Computed properties of Sn7PbO12 (P1)

This crystal was modelled from Pb2O3 (P21/c) by replacing 87.5% of the Pb by Sn in an ordered pattern.

r2SCAN: meta-GGA DFT (our DFT code), gave the structure
HSE06: hybrid DFT (our DFT code), at the r2SCAN geometry

Computing times, on virtual CPUs of a shared AMD EPYC server
Method | k-points | One run
r2SCAN (our DFT code) | 3×4×3 | 2.1 min on 1 CPU
mBEEF (VASP) | 3×4×3 | not given
r2SCAN+rVV10 (our DFT code) | 3×4×3 | 74 s on 1 CPU
HSE06 (our DFT code) | 2×2×2 | 78 s on 1 CPU
One run is the wall time to compute the 20-atom cell from scratch, at fixed geometry with those k-points, plus any analysis of its bands, orbitals and charges, which differs between methods.

Spin-orbit coupling is left out of the properties listed below, though the crystal holds Pb.

The crystal is triclinic (P1). Its primitive cell in extended XYZ format, in Å:
20
Lattice="7.4356 -0.026 -0.1331 -0.0196 5.4514 0.014 -3.1187 0.0281 7.1441" pbc="T T T"
O -2.326 3.168 6.06
O 6.585 2.157 0.907
O 5.048 0.442 4.487
O -0.818 5.046 2.632
O 1.272 0.486 0.359
O 3.049 5.064 6.543
O 4.648 3.129 3.037
O -0.355 2.345 3.992
O 1.997 3.31 1.74
O 2.404 2.124 5.293
O 3.974 0.608 1.751
O 0.302 4.842 5.308
Sn -1.395 4.096 4.437
Sn 5.658 1.372 2.642
Sn 4.101 1.353 6.15
Sn 1.969 1.246 2.323
Sn 2.322 4.189 4.675
Sn 3.981 3.988 1.126
Sn 0.366 1.47 5.9
Pb 0.191 4.099 0.888

Property | Method and value
Band gap (eV) | r2SCAN gives 0.65, HSE06 gives 1.13
Formation energy (eV/atom) | r2SCAN gives −1.432
Volume per atom (Å³) | r2SCAN gives 14.37

In r2SCAN the gap is indirect; the valence edge is mainly Sn s and O p; the conduction edge is mainly O p and Pb s. The machine-learned potential MACE-MPA-0 has no result, as it relaxes the crystal to another structure.

At 0 K, r2SCAN finds no imaginary vibration at the zone centre. Its r2SCAN energy of mixing from Pb2O3 and Sn2O3 in the P21/c structure is +68 meV/atom.